Relaxed structures: Pb5Zr3Ti2O15

In Pb5Zr3Ti2O15, every Ti atom was replaced by Sn or Hf. Each began in the structure of Pb5Zr3Ti2O15, and the atoms and the lattice relaxed within its symmetry.

Pb5Zr3Hf2O15 (R3m), held on the lattice of Pb5Zr3Ti2O15, relaxed in PBE (VASP):
{"group": "R3m", "cell": {"a": 5.812, "c": 36.316}, "sites": [["Hf", "3a", 0, 0, 0.1947], ["Hf", "3a", 0, 0, 0.7954], ["O", "9b", 0.0139, 0.5069, 0.1012], ["O", "9b", 0.0154, 0.5077, 0.5008], ["O", "9b", 0.016, 0.508, 0.7009], ["O", "9b", 0.0166, 0.5083, 0.3005], ["O", "9b", 0.0178, 0.5089, 0.9003], ["Pb", "3a", 0, 0, 0.0863], ["Pb", "3a", 0, 0, 0.2859], ["Pb", "3a", 0, 0, 0.4861], ["Pb", "3a", 0, 0, 0.686], ["Pb", "3a", 0, 0, 0.886], ["Zr", "3a", 0, 0, 0.3952], ["Zr", "3a", 0, 0, 0.5942], ["Zr", "3a", 0, 0, 0.9947]]}
